Relaxed structures: NaFeAs

Films of NaFeAs with (100) faces were cut to different thicknesses. Each has the bulk's composition, and bare surfaces. Indices refer to the conventional cell of the ordered crystal (P4/nmm). The in-plane lattice was held at the bulk's, and all atoms relaxed.

The (100) surface of NaFeAs (P4/nmm), 3.9 Å film, relaxed in PBE (VASP) (doubtful):
6
Lattice="3.926 0 0 0 6.892 0 0 0 14.9632" pbc="T T F"
Na 1.963 2.343 6.168
As 1.963 5.593 6.28
Fe 0 6.637 6.983
Fe 1.963 0.255 7.98
As 0 1.299 8.683
Na 0 4.549 8.795

The (100) surface of NaFeAs (P4/nmm), 5.9 Å film, relaxed in PBE (VASP) (doubtful):
9
Lattice="3.926 0 0 0 6.892 0 0 0 16.9263" pbc="T T F"
Na 1.963 2.043 6.026
As 1.963 5.863 6.349
Fe 0 6.773 7.044
Fe 1.963 0.137 8.463
As 0 1.655 8.463
Na 0 4.42 8.463
Fe 0 6.773 9.883
As 1.963 5.863 10.578
Na 1.963 2.043 10.901

The (100) surface of NaFeAs (P4/nmm), 7.9 Å film, relaxed in PBE (VASP) (doubtful):
12
Lattice="3.926 0 0 0 6.892 0 0 0 18.8895" pbc="T T F"
Na 1.963 1.963 5.979
As 1.963 5.822 6.338
Fe 0 6.77 7.006
Na 0 4.348 8.272
Fe 1.963 0.059 8.486
As 0 1.457 8.63
As 1.963 5.435 10.259
Fe 0 6.833 10.404
Na 1.963 2.544 10.617
Fe 1.963 0.122 11.884
As 0 1.07 12.552
Na 0 4.929 12.911

The (100) surface of NaFeAs (P4/nmm), 9.8 Å film, relaxed in PBE (VASP) (doubtful):
15
Lattice="3.926 0 0 0 6.892 0 0 0 20.8526" pbc="T T F"
Na 1.963 2.212 6.073
As 1.963 5.726 6.439
Fe 0 6.843 6.726
Na 0 4.463 8.379
Fe 1.963 0.017 8.475
As 0 1.37 8.511
Fe 0 0.019 10.426
Na 1.963 2.454 10.426
As 1.963 5.621 10.426
As 0 1.37 12.342
Fe 1.963 0.017 12.377
Na 0 4.463 12.473
Fe 0 6.843 14.126
As 1.963 5.726 14.414
Na 1.963 2.212 14.78
